Computed properties of MgCdCu2 (Fm-3m)

This crystal was derived from MgAgCu2 (I4/mmm) by replacing Ag by Cd.

How was it computed?
Structure relaxed by r2SCAN in our DFT code. Relaxed separately: the hybrid HSE06 (our DFT code).

Computing times, on virtual CPUs of a shared AMD EPYC server
Method | k-points | One run
r2SCAN (our DFT code) | 12×12×12 | 30 s on 1 CPU
TPSS (VASP) | 12×12×12 | not given
HSE06 (our DFT code) | 10×10×10 | 30 s on 8 CPUs
HISS+SOC (our DFT code) | 10×10×10 | 1.9 min on 16 CPUs
One run is the wall time to compute the 4-atom cell from scratch, at fixed geometry with those k-points, plus any analysis of its bands, orbitals and charges, which differs between methods.

The cell's proportions changed by 41% as it relaxed. The plasma energy is the unscreened one, from the bands' slopes on the Fermi surface, which was sampled on a fine grid of its own, and not on the k-mesh. It is not the plasmon's energy, which is shifted by transitions between bands. Among metals that have been measured, Drude fits to optical data mostly come within 10% of such values for simple and noble metals. They are up to about 40% lower for transition metals and their compounds, and lower still for strongly correlated ones. The resistivity is only the part that phonons cause in a perfect, ordered crystal, by the Boltzmann equation with harmonic phonons and no thermal expansion. In tests, half of 74 compounds measured 1.1 to 2 times r2SCAN's value, or 1.2 to 2.1 times PBEsol's, in part from their defects. A quarter measured more, carbides often several times as much, and a few about a third less than was computed. HSE06 tends to make a metal's bands too wide and its moments too large, so a GGA is often nearer to measurement.

Where are the atoms?
The crystal is cubic (Fm-3m). Its primitive cell in extended XYZ format, in Å:
4
Lattice="-2.2113 2.2113 3.1272 2.2113 -2.2113 3.1272 2.2113 2.2113 -3.1272" pbc="T T T"
Mg 0 0 0
Cu 0 2.211 1.564
Cu 2.211 0 1.564
Cd 0 0 3.127

What is known of its stability?
At 0 K, r2SCAN finds no imaginary vibration in a supercell of 256 atoms.

What does the calculation predict?
Method | Formation energy (eV/atom) | Volume per atom (Å³) | Resistivity from phonons at 300 K (mean over directions), in μΩ cm | Drude plasma energy (mean over directions), in eV
r2SCAN | −0.030 | 15.29 | 4.49 | 8.76
HSE06 | −0.088 | 15.85 | n/a | n/a

It has no band gap in r2SCAN. It has none in HSE06 or HISS+SOC either.